Cubic Nd12Mn6Ga from first principles

The starting structure is that of Nd12Co6Pb (Immm), with Co replaced by Mn, and Pb replaced by Ga.

VASP relaxed the atoms and the lattice in PBE, with PBE PAW potentials (Mn_pv, Ga_d, Nd_3), a 520 eV cutoff, Gaussian smearing of 0.1 eV and 4×4×4 k-points along the computed cell's own vectors. The spins are collinear and spin–orbit coupling is left out, so no moment has an orbital part. An atom's moment is the part within a sphere round it, so the atoms' moments needn't add up to the cell's. In a test, such moments on V to Ni lay typically 0.2 to 0.4 μB from measured ordered moments. In a test, a search of spin orders like the one below ended with antiparallel spins for three in four known antiferromagnets, and with parallel ones for seven in eight ferromagnets.

Computing times, on virtual CPUs of a shared Intel Xeon server
Method | k-points | Work | Runs | Total CPU time
PBE (VASP) | 4×4×4 | 1 cell of 19 atoms, relaxed | 4 | 4.4 h
A total includes any relaxation, mostly from another method's geometry, and further runs for band edges, spin states, other properties or references, whose cells and meshes can differ.

The 4f electrons of Nd are frozen in the core, as in Nd³⁺, so no computed moment includes theirs. By Hund's rules the free ion has 3.27 μB, from spin and orbit together, and a crystal's field can lower that. The PBE formation energy is against the pure elements, each relaxed by the same method, and has no fitted corrections. In a test on known compounds, such values lay typically 0.05 eV per atom from measured enthalpies, and over 0.18 in one case of ten.

The crystal is cubic (Im-3). Its 19-atom cell in JSON:
{"lattice_angstrom": [[-5.0107, 5.0107, 5.0107], [5.0107, -5.0107, 5.0107], [5.0107, 5.0107, -5.0107]], "species": ["Mn", "Mn", "Mn", "Mn", "Mn", "Mn", "Ga", "Nd", "Nd", "Nd", "Nd", "Nd", "Nd", "Nd", "Nd", "Nd", "Nd", "Nd", "Nd"], "fractional": [[0.5, 0.8957, 0.3957], [0.5, 0.1043, 0.6043], [0.8957, 0.0, 0.8957], [0.1043, 0.0, 0.1043], [0.6043, 0.6043, 0.0], [0.3957, 0.3957, 0.0], [0.0, 0.5, 0.5], [0.0969, 0.7935, 0.3034], [0.9031, 0.2065, 0.6966], [0.4902, 0.7935, 0.6966], [0.5098, 0.2065, 0.3034], [0.1966, 0.4031, 0.2065], [0.8034, 0.5969, 0.7935], [0.8034, 0.0098, 0.2065], [0.1966, 0.9902, 0.7935], [0.7065, 0.3034, 0.0098], [0.2935, 0.6966, 0.9902], [0.2935, 0.3034, 0.5969], [0.7065, 0.6966, 0.4031]]}

Spin moments in μB, without the 4f electrons of Nd, in the same order of atoms:
PBE: 1.58 1.58 1.58 1.58 1.58 1.58 0.01 −0.06 −0.06 −0.06 −0.06 −0.06 −0.06 −0.06 −0.06 −0.06 −0.06 −0.06 −0.06

Net spin moment of the 19-atom cell, without the 4f electrons of Nd: PBE gives 8.84 μB
Formation energy: PBE gives 0.137 eV/atom
Volume: PBE gives 26.49 Å³ per atom

In PBE the state given has parallel spins, and no gap or one of under 0.1 eV. Its spins started with sizes of 4 μB on Mn. The crystal was first relaxed from a start with parallel spins, and two other patterns of signs were then tried at that geometry. The first state is the one given. The nearest other had antiparallel spins that don't cancel, with a net moment of 3.11 μB for this cell, and lay 15 meV per atom of Mn above it. An order that wasn't tried may lie lower. The relaxation kept the symmetry of the atoms and their starting spins. Any distortions of under 0.02 Å were then averaged out. The crystal started in the space group Immm and ended in Im-3.

As the formation energy is positive, the crystal is unstable against its elements in this method.